Computed properties of RbYAl8 (C2/m)

RbYAl8 was modelled from KYAl8 (C2/m; itself made from SrAl4 by substitution) by replacing K by Rb.

GPAW relaxed the cell in LDA, with GPAW's LDA PAW data sets, plane waves to 500 eV, Gaussian smearing of 0.1 eV. A copy was also relaxed with the machine-learned potential PET-OMAD-S.

Computing times, on virtual CPUs of a shared server
Method | k-points | One run
LDA (GPAW) | 7×7×4 | 3.4 min on 4 CPUs
r2SCAN (VASP) | 7×7×4 | not given
PET-OMAD-S | n/a | under 1 s on 1 CPU
One run is the wall time to compute the 10-atom cell from scratch, at fixed geometry with those k-points, plus any analysis of its bands, orbitals and charges, which differs between methods.

The density of states is a broadened average over interpolated bands, and can be 20% or more from the value at the Fermi level itself.

data_RbYAl8
_symmetry_space_group_name_H-M 'C2/m'
_symmetry_Int_Tables_number 12
_cell_length_a 11.977
_cell_length_b 4.35
_cell_length_c 8.55
_cell_angle_alpha 90
_cell_angle_beta 111.34
_cell_angle_gamma 90
loop_
_atom_site_label
_atom_site_fract_x
_atom_site_fract_y
_atom_site_fract_z
Al1 0.7623 0 0.1229
Al2 0.2583 0 0.3527
Al3 0.3999 0 0.1765
Al4 0.6285 0 0.3078
Rb1 0 0 0.5
Y1 0 0 0

Property | Method and value
Formation energy (eV/atom) | LDA gives −0.093, PET-OMAD-S gives −0.045
Volume per atom (Å³) | LDA gives 20.74, PET-OMAD-S gives 21.34
Bulk modulus (GPa) | PET-OMAD-S gives 56
Density of states at E_F (states/eV per atom) | LDA gives 0.27

It has no band gap in LDA, and the states at the Fermi level are mainly Al p and Y d.

At 0 K, PET-OMAD-S finds no imaginary vibration in a supercell of 80 atoms.